Relaxed structures: HfZrSi2O8

In HfZrSi2O8, one O atom in 16 (site 1 of 2) was replaced by N, F or P. All runs used one cell of 24 atoms, in which the atoms and the lattice relaxed.

N substituting for O (site 1 of 2) in HfZrSi2O8 (I-4), 1 in 16, spin-polarized, relaxed in PBE:
24
Lattice="-2.3813 -2.4052 -5.3048 2.4193 2.3817 -5.3114 4.7692 -4.7553 -0.0277" pbc="T T T"
O 3.549 -3.139 -8.793
N 1.296 -1.656 -8.829
O 0.757 -3.623 -7.168
O 5.545 -3.622 -7.151
O 4.055 -1.144 -7.157
O -0.758 -1.162 -7.12
O 3.161 -3.638 -6.152
O 1.661 -1.144 -6.119
Hf 0.004 -4.763 -5.318
Si 2.421 -2.397 -5.322
Hf 0.024 -0.019 -5.313
O 5.979 -3.155 -4.501
O 1.185 -3.15 -4.512
O -1.151 -1.653 -4.476
O 3.685 -1.663 -4.524
O 3.634 -4.025 -3.493
O 1.127 -0.756 -3.493
Si 2.384 -4.763 -2.671
Zr 0.013 -2.382 -2.651
Zr 4.765 -2.37 -2.673
Si 2.35 0.013 -2.671
O 4.01 -3.52 -0.836
O 0.769 -1.219 -0.829
Si 4.767 -4.754 -0.031

F substituting for O (site 1 of 2) in HfZrSi2O8 (I-4), 1 in 16, spin-polarized, relaxed in PBE:
24
Lattice="-2.3724 -2.4214 -5.3102 2.4223 2.3642 -5.307 4.8131 -4.8038 -0.0485" pbc="T T T"
O 3.576 -3.143 -8.851
F 1.136 -1.77 -8.75
O 0.801 -3.695 -7.166
O 5.562 -3.671 -7.154
O 4.151 -1.203 -7.155
O -0.698 -1.176 -7.108
O 3.186 -3.667 -6.153
O 1.684 -1.174 -6.148
Hf 4.831 -4.806 -5.361
Si -2.343 -2.43 -5.322
Si 2.43 -2.424 -5.328
O 6.017 -3.181 -4.555
O 1.159 -3.177 -4.543
O -1.131 -1.701 -4.463
O 3.687 -1.636 -4.536
O 3.673 -4.081 -3.553
O 1.149 -0.741 -3.509
Si 2.43 -4.805 -2.707
Zr 4.833 -2.409 -2.728
Zr 0.026 -2.387 -2.632
Si 2.258 -0.096 -2.518
O 4.117 -3.562 -0.881
O 0.834 -1.221 -0.834
Hf 2.519 -2.481 -0.112

P substituting for O (site 1 of 2) in HfZrSi2O8 (I-4), 1 in 16, spin-polarized, relaxed in PBE:
24
Lattice="-2.3655 -2.495 -5.3909 2.5153 2.4074 -5.4193 4.8139 -4.8351 -0.1071" pbc="T T T"
P 1.18 -1.811 -9.065
O 3.742 -3.266 -9.048
Zr 2.476 -4.88 -8.188
O 5.695 -3.698 -7.37
O 4.161 -1.224 -7.361
O 0.796 -3.907 -7.298
O -0.756 -1.153 -7.2
O 3.241 -3.707 -6.345
O 1.781 -1.132 -6.169
Hf 0.196 -4.981 -5.526
Hf 4.908 -4.848 -5.527
Si 2.528 -2.468 -5.457
Si -2.29 -2.468 -5.367
O 6.162 -3.241 -4.764
O 1.268 -3.246 -4.688
O 3.861 -1.797 -4.694
O -1.089 -1.629 -4.58
O 3.697 -4.069 -3.58
O 1.026 -0.791 -3.535
Si 2.439 -4.848 -2.786
Zr 0.017 -2.398 -2.685
Si 2.055 -0.199 -2.366
O 0.978 -0.996 -1.034
O 4.095 -3.627 -0.926
